Computed properties of Ni4N3 (I4/mmm)

This crystal was modelled from Mn4N3 (I4/mmm) by replacing Mn by Ni.

How was it computed?
The geometry is from PBEsol (VASP, 520 eV cutoff) under symmetry constraints. Values from the machine-learned potential SevenNet-l3i5 follow a separate relaxation.

Computing times, on virtual CPUs of a shared Intel Xeon server
Method | k-points | One run
PBEsol (VASP) | 14×14×14 | not given
RPA@PBEsol (VASP) | n/a | not given
SevenNet-l3i5 | n/a | 1.4 s on 1 CPU
PBEsol+DMFT (w2dynamics) | 16×16×16 | 17 min on 8 CPUs
One run is the wall time to compute the 7-atom cell from scratch, at fixed geometry with those k-points, plus any analysis of its bands, orbitals and charges, which differs between methods. The RPA's time for a cell covers about twenty starts of its program, on the primitive cell and several k-meshes, which count as one run. DMFT's k-points and times are for primitive cells, which can have fewer atoms, and one run covers its bands and all the iterations of its loop.

The properties listed below are for a state with no moment on Ni. The density of states is a broadened average over interpolated bands, and can be 20% or more from the value at the Fermi level itself.

Where are the atoms?
data_Ni4N3
_symmetry_space_group_name_H-M 'I4/mmm'
_symmetry_Int_Tables_number 139
_cell_length_a 3.902
_cell_length_b 3.902
_cell_length_c 7.785
_cell_angle_alpha 90
_cell_angle_beta 90
_cell_angle_gamma 90
loop_
_atom_site_label
_atom_site_fract_x
_atom_site_fract_y
_atom_site_fract_z
N1 0 0 0
N2 0 0.5 0.25
Ni1 0 0.5 0
Ni2 0 0 0.2678

What is known of its stability?
At 0 K, SevenNet-l3i5 finds it unstable, with imaginary vibration in a supercell of 56 atoms (down to 71i cm⁻¹). In PBEsol it is unstable against its elements. The RPA's numerical error is about 5 meV per atom in a crystal with a clear gap and 15 in one without (40 in a magnetic metal), or at times three times that, so it doesn't resolve smaller differences. Its formation energies count from magnetic elements whose own energies can be 0.1 to 0.2 eV per atom off. In RPA@PBEsol (VASP), at the PBEsol geometry and so with some strain energy, this crystal's formation energy from the elements is 0.458 eV/atom.

What does the calculation predict?
Method | Formation energy (eV/atom) | Volume per atom (Å³) | Bulk modulus (GPa) | Density of states at E_F (states/eV per atom)
PBEsol | 0.264 | 8.47 | n/a | 0.77
SevenNet-l3i5 | 0.386 | 8.95 | 218 | n/a

It has no band gap in PBEsol, and the states at the Fermi level are mainly Ni d. In GPAW, PBEsol gives a formation energy of 0.308 eV/atom. Dynamical mean-field theory (PBEsol+DMFT in w2dynamics; U = 8.9 eV and J = 0.93 eV on Ni d; a static U of 6 eV on N p) describes the paramagnet at 600 K. Such results depend on U and J, and some true Mott insulators stay metals. The paramagnet is a Fermi liquid. It has a mass enhancement of 1.7 and no large unscreened d moment. These are doubtful, since the loop parted the Ni sites' d counts by 0.5 electrons, which may be an artefact of its fixed density.